Tetragonal MgCu3O4 from first principles

MgCu3O4 was built from MgSn3O4 (P4mm; itself made from SnO by substitution) by replacing Sn by Cu.

The geometry is from rev-vdW-DF2 (VASP, 520 eV cutoff) under symmetry constraints.

Computing times, on virtual CPUs of a shared server
Method | k-points | One run
rev-vdW-DF2 (VASP) | 10×10×4 | 2.8 min on 1 CPU
revTPSS (VASP) | 10×10×4 | 5 min on 2 CPUs
One run is the wall time to compute the 8-atom cell from scratch, at fixed geometry with those k-points, plus any analysis of its bands, orbitals and charges, which differs between methods.

The cell's proportions changed by 39% as it relaxed. A machine-learned potential finds that this structure, once disturbed, distorts and gains at least 121 meV per atom. The density of states is a broadened average over interpolated bands, and can be 20% or more from the value at the Fermi level itself.

Property | rev-vdW-DF2
Formation energy (eV/atom) | −1.051
Volume per atom (Å³) | 12.32
Density of states at E_F (states/eV per atom) | 0.35

It has no band gap in rev-vdW-DF2, and the states at the Fermi level are mainly Cu d and O p. Local-orbital LDA in the program SIESTA disagrees on the volume per atom, giving 10.66 Å³.

data_MgCu3O4
_symmetry_space_group_name_H-M 'P4mm'
_symmetry_Int_Tables_number 99
_cell_length_a 3.86
_cell_length_b 3.86
_cell_length_c 6.614
_cell_angle_alpha 90
_cell_angle_beta 90
_cell_angle_gamma 90
loop_
_atom_site_label
_atom_site_fract_x
_atom_site_fract_y
_atom_site_fract_z
O1 0 0.5 0.0076
O2 0 0.5 0.4988
Mg1 0.5 0.5 0.4413
Cu1 0 0 0.0465
Cu2 0 0 0.54
Cu3 0.5 0.5 0.9594